Computed properties of Y2Ir6Al (C2/m)

Y2Ir6Al was derived from Y2Pt6Al (C2/m) by replacing Pt by Ir.

How was it computed?
r2SCAN: meta-GGA DFT (VASP), gave the structure
PBEsol: plane-wave DFT (VASP), relaxed for itself
MACE-MPA-0: machine-learned potential, relaxed for itself
SG4: plane-wave DFT (VASP), relaxed for itself

Computing times, on virtual CPUs of a shared Intel Xeon server
Method | k-points | One run
r2SCAN (VASP) | 7×7×5 | not given
r2SCAN (GPAW) | 7×7×5 | 6.2 min on 8 CPUs
PBEsol (VASP) | 7×7×5 | not given
SG4 (VASP) | 7×7×5 | not given
MACE-MPA-0 | n/a | under 1 s on 1 CPU
One run is the wall time to compute the 9-atom cell from scratch, at fixed geometry with those k-points, plus any analysis of its bands, orbitals and charges, which differs between methods.

SG4 is a GGA for solids, built on the semiclassical atom's expansion to fourth order. The density of states is a broadened average over interpolated bands, and can be 20% or more from the value at the Fermi level itself.

Where are the atoms?
The crystal is monoclinic (C2/m). Its primitive cell in extended XYZ format, in Å:
9
Lattice="2.6855 -4.7386 0.0107 5.4467 -0.0004 0.0107 -1.2785 0.745 6.0824" pbc="T T T"
Al 0 0 0
Y 2.654 -1.546 0.854
Y 4.2 -2.448 5.25
Ir 0.035 -0.021 4.075
Ir 6.818 -3.973 2.029
Ir 4.095 -3.881 2.018
Ir 2.759 -0.113 4.086
Ir 1.459 -2.344 4.086
Ir 5.395 -1.65 2.018

What is known of its stability?
At 0 K, MACE-MPA-0 finds no imaginary vibration in a supercell of 72 atoms.

What does the calculation predict?
Property | Method and value
Formation energy (eV/atom) | r2SCAN gives −0.695, PBEsol gives −0.579, MACE-MPA-0 gives −0.596, SG4 gives −0.543
Volume per atom (Å³) | r2SCAN gives 17.45, PBEsol gives 17.14, MACE-MPA-0 gives 17.79, SG4 gives 17.12
Bulk modulus (GPa) | MACE-MPA-0 gives 165
Density of states at E_F (states/eV per atom) | r2SCAN gives 0.68, PBEsol gives 0.72, SG4 gives 0.72

It has no band gap in r2SCAN, and the states at the Fermi level are mainly Ir d.